Relaxed structures: Sr2ZnWO6

Hydrostatic pressure was applied to Sr2ZnWO6. The atoms and the lattice relaxed at each pressure.

Sr2ZnWO6 (Fm-3m), unstable to distortion according to a learned potential, relaxed in PBE (VASP):
{"group": "Fm-3m", "cell": {"a": 8.042}, "sites": [["O", "24e", 0, 0, 0.2402], ["Sr", "8c", 0.25, 0.25, 0.25], ["W", "4a", 0, 0, 0], ["Zn", "4b", 0, 0, 0.5]]}

Sr2ZnWO6 (Fm-3m), unstable to distortion according to a learned potential, relaxed in rev-vdW-DF2 (CP2K):
{"group": "Fm-3m", "cell": {"a": 7.988}, "sites": [["O", "24e", 0, 0, 0.2396], ["Sr", "8c", 0.25, 0.25, 0.25], ["W", "4a", 0, 0, 0], ["Zn", "4b", 0, 0, 0.5]]}

Sr2ZnWO6 (Fm-3m), at 2 GPa, relaxed in PBE (VASP):
{"group": "Fm-3m", "cell": {"a": 8.004}, "sites": [["O", "24e", 0, 0, 0.2407], ["Sr", "8c", 0.25, 0.25, 0.25], ["W", "4a", 0, 0, 0], ["Zn", "4b", 0, 0, 0.5]]}

Sr2ZnWO6 (Fm-3m), at 2 GPa, relaxed in PBEsol (GPAW):
{"group": "Fm-3m", "cell": {"a": 7.894}, "sites": [["O", "24e", 0, 0, 0.2417], ["Sr", "8c", 0.25, 0.25, 0.25], ["W", "4a", 0, 0, 0], ["Zn", "4b", 0, 0, 0.5]]}

Sr2ZnWO6 (Fm-3m), at 2 GPa, relaxed in r2SCAN+rVV10 (VASP):
{"group": "Fm-3m", "cell": {"a": 7.907}, "sites": [["O", "24e", 0, 0, 0.2418], ["Sr", "8c", 0.25, 0.25, 0.25], ["W", "4a", 0, 0, 0], ["Zn", "4b", 0, 0, 0.5]]}

Sr2ZnWO6 (Fm-3m), at 2 GPa, relaxed in rev-vdW-DF2 (CP2K):
{"group": "Fm-3m", "cell": {"a": 7.952}, "sites": [["O", "24e", 0, 0, 0.2401], ["Sr", "8c", 0.25, 0.25, 0.25], ["W", "4a", 0, 0, 0], ["Zn", "4b", 0, 0, 0.5]]}

Sr2ZnWO6 (Fm-3m), at 4 GPa, relaxed in PBE (VASP):
{"group": "Fm-3m", "cell": {"a": 7.969}, "sites": [["O", "24e", 0, 0, 0.2412], ["Sr", "8c", 0.25, 0.25, 0.25], ["W", "4a", 0, 0, 0], ["Zn", "4b", 0, 0, 0.5]]}

Sr2ZnWO6 (Fm-3m), at 4 GPa, relaxed in PBEsol (GPAW):
{"group": "Fm-3m", "cell": {"a": 7.862}, "sites": [["O", "24e", 0, 0, 0.2422], ["Sr", "8c", 0.25, 0.25, 0.25], ["W", "4a", 0, 0, 0], ["Zn", "4b", 0, 0, 0.5]]}

Sr2ZnWO6 (Fm-3m), at 4 GPa, relaxed in r2SCAN+rVV10 (VASP):
{"group": "Fm-3m", "cell": {"a": 7.877}, "sites": [["O", "24e", 0, 0, 0.2422], ["Sr", "8c", 0.25, 0.25, 0.25], ["W", "4a", 0, 0, 0], ["Zn", "4b", 0, 0, 0.5]]}

Sr2ZnWO6 (Fm-3m), at 4 GPa, relaxed in rev-vdW-DF2 (CP2K):
{"group": "Fm-3m", "cell": {"a": 7.919}, "sites": [["O", "24e", 0, 0, 0.2406], ["Sr", "8c", 0.25, 0.25, 0.25], ["W", "4a", 0, 0, 0], ["Zn", "4b", 0, 0, 0.5]]}

Sr2ZnWO6 (Fm-3m), at 8 GPa, relaxed in PBE (VASP):
{"group": "Fm-3m", "cell": {"a": 7.904}, "sites": [["O", "24e", 0, 0, 0.2421], ["Sr", "8c", 0.25, 0.25, 0.25], ["W", "4a", 0, 0, 0], ["Zn", "4b", 0, 0, 0.5]]}

Sr2ZnWO6 (Fm-3m), at 8 GPa, relaxed in PBEsol (GPAW):
{"group": "Fm-3m", "cell": {"a": 7.804}, "sites": [["O", "24e", 0, 0, 0.243], ["Sr", "8c", 0.25, 0.25, 0.25], ["W", "4a", 0, 0, 0], ["Zn", "4b", 0, 0, 0.5]]}

Sr2ZnWO6 (Fm-3m), at 8 GPa, relaxed in r2SCAN+rVV10 (VASP):
{"group": "Fm-3m", "cell": {"a": 7.821}, "sites": [["O", "24e", 0, 0, 0.243], ["Sr", "8c", 0.25, 0.25, 0.25], ["W", "4a", 0, 0, 0], ["Zn", "4b", 0, 0, 0.5]]}

Sr2ZnWO6 (Fm-3m), at 8 GPa, relaxed in rev-vdW-DF2 (CP2K):
{"group": "Fm-3m", "cell": {"a": 7.857}, "sites": [["O", "24e", 0, 0, 0.2415], ["Sr", "8c", 0.25, 0.25, 0.25], ["W", "4a", 0, 0, 0], ["Zn", "4b", 0, 0, 0.5]]}
